Relaxed structures: RhCo3

Hydrostatic pressure was applied to RhCo3. The atoms and the lattice relaxed at each pressure.

RhCo3 (P-6m2), at 5 GPa, spin-polarized, relaxed in PBEsol (VASP):
{"group": "P-6m2", "cell": {"a": 2.534, "c": 7.975}, "sites": [["Co", "1a", 0, 0, 0], ["Co", "2i", "2/3", "1/3", 0.2394], ["Rh", "1b", 0, 0, 0.5]]}

RhCo3 (P-6m2), at 10 GPa, spin-polarized, relaxed in PBEsol (VASP):
{"group": "P-6m2", "cell": {"a": 2.519, "c": 7.926}, "sites": [["Co", "1a", 0, 0, 0], ["Co", "2i", "2/3", "1/3", 0.2393], ["Rh", "1b", 0, 0, 0.5]]}

RhCo3 (P-6m2), at 20 GPa, spin-polarized, relaxed in PBEsol (VASP):
{"group": "P-6m2", "cell": {"a": 2.493, "c": 7.838}, "sites": [["Co", "1a", 0, 0, 0], ["Co", "2h", "1/3", "2/3", 0.239], ["Rh", "1b", 0, 0, 0.5]]}
